Computed properties of TaMo3S4Se4 (P3m1)

TaMo3S4Se4 was derived from TaW3S4Se4 (P3m1; itself made from WS2 by substitution) by replacing W by Mo.

VASP relaxed the cell in PBE+D3(BJ), with PBE PAW potentials (S, Se, Mo_sv, Ta_pv), a 450 eV cutoff, Gaussian smearing of 0.1 eV.

Computing times, on virtual CPUs of a shared server
Method | k-points | One run
PBE+D3(BJ) (VASP) | 11×11×1 | not given
r2SCAN (GPAW) | 11×11×1 | 4.7 min on 4 CPUs
One run is the wall time to compute the 12-atom cell from scratch, at fixed geometry with those k-points, plus any analysis of its bands, orbitals and charges, which differs between methods.

The density of states is a broadened average over interpolated bands, and can be 20% or more from the value at the Fermi level itself. The formation energy's elemental references include the S8 molecule.

data_TaMo3S4Se4
_symmetry_space_group_name_H-M 'P3m1'
_symmetry_Int_Tables_number 156
_cell_length_a 3.25
_cell_length_b 3.25
_cell_length_c 24.742
_cell_angle_alpha 90
_cell_angle_beta 90
_cell_angle_gamma 120
loop_
_atom_site_label
_atom_site_fract_x
_atom_site_fract_y
_atom_site_fract_z
S1 0.6667 0.3333 0.0543
S2 0.6667 0.3333 0.5652
S3 0.3333 0.6667 0.9385
S4 0.6667 0.3333 0.6891
Se1 0.3333 0.6667 0.3098
Se2 0.3333 0.6667 0.446
Se3 0.6667 0.3333 0.1887
Se4 0.3333 0.6667 0.8086
Ta1 0.3333 0.6667 0.1174
Mo1 0.6667 0.3333 0.378
Mo2 0.3333 0.6667 0.6271
Mo3 0.6667 0.3333 0.8773

Property | PBE+D3(BJ)
Formation energy (eV/atom) | −0.858
Volume per atom (Å³) | 18.86
Density of states within 0.4 eV of E_F (states/eV per atom) | 0.20

It has no band gap in PBE+D3(BJ).